Crystal record: Ru2CoSn (F-43m)

This crystal was modelled from Fe2CoSn (F-43m) by replacing Fe by Ru.

How was it computed?
We optimised the atoms and lattice with plane-wave PBEsol in Quantum ESPRESSO, keeping the symmetry. For comparison we relaxed it with the machine-learned potential PET-OMat-S and r2SCAN (GPAW).

Computing times, on virtual CPUs of a shared AMD EPYC server
Method | k-points | One run
PBEsol (Quantum ESPRESSO) | 12×12×12 | 5.1 min on 8 CPUs
r2SCAN (GPAW) | 12×12×12 | not given
MS1 (VASP) | 12×12×12 | not given
RPA@PBEsol (VASP) | n/a | not given
PET-OMat-S | n/a | under 1 s on 1 CPU
PBEsol+DMFT (w2dynamics) | 18×18×18 | not given
One run is the wall time to compute the 4-atom cell from scratch, at fixed geometry with those k-points, plus any analysis of its bands, orbitals and charges, which differs between methods. The RPA's time for a cell covers about twenty starts of its program, on the primitive cell and several k-meshes, which count as one run. DMFT's k-points and times are for primitive cells, which can have fewer atoms, and one run covers its bands and all the iterations of its loop.

A machine-learned potential finds that this structure, once disturbed, distorts and gains at least 109 meV per atom. The density of states is a broadened average over interpolated bands, and can be 20% or more from the value at the Fermi level itself. Bulk Ru2CoSn was computed with parallel spins. At its relaxed geometry under PBEsol, one antiparallel start ends about 90 meV per magnetic atom higher, and no other order was tried.

Where are the atoms?
data_Ru2CoSn
_symmetry_space_group_name_H-M 'F-43m'
_symmetry_Int_Tables_number 216
_cell_length_a 6.13
_cell_length_b 6.13
_cell_length_c 6.13
_cell_angle_alpha 90
_cell_angle_beta 90
_cell_angle_gamma 90
loop_
_atom_site_label
_atom_site_fract_x
_atom_site_fract_y
_atom_site_fract_z
Ru1 0 0 0
Ru2 0.25 0.25 0.25
Co1 0 0 0.5
Sn1 0.25 0.25 0.75

What is known of its stability?
At 0 K, PET-OMat-S finds almost no stiffness against one strain. In PBEsol it is unstable against its elements. The RPA's numerical error is about 5 meV per atom in a crystal with a clear gap and 15 in one without (40 in a magnetic metal), or at times three times that, so it doesn't resolve smaller differences. Its formation energies count from magnetic elements whose own energies can be 0.1 to 0.2 eV per atom off. In RPA@PBEsol (VASP), at the PBEsol geometry and so with some strain energy, this crystal's formation energy from the elements is 0.210 eV/atom.

What does the calculation predict?
Formation energy (eV/atom): PBEsol gives 0.287, PET-OMat-S gives 0.259
Spin moment per atom (μB): PBEsol gives 0.84, r2SCAN gives 1.16
Volume per atom (Å³): PBEsol gives 14.40, PET-OMat-S gives 14.96
Density of states at E_F (states/eV per atom): PBEsol gives 1.29, r2SCAN gives 0.49

It has no band gap in PBEsol, and the states at the Fermi level are mainly Ru d and Co d. Dynamical mean-field theory (PBEsol+DMFT in w2dynamics; U = 7.3 eV and J = 0.88 eV on Co d; U = 4.7 eV and J = 0.62 eV on Ru d) describes the paramagnet at 600 K. Such results depend on U and J. The paramagnet is a metal whose quasiparticles are damped, so its mass enhancement is rough. It has a mass enhancement of 3.1 and unscreened d moments of up to 1.2 μB.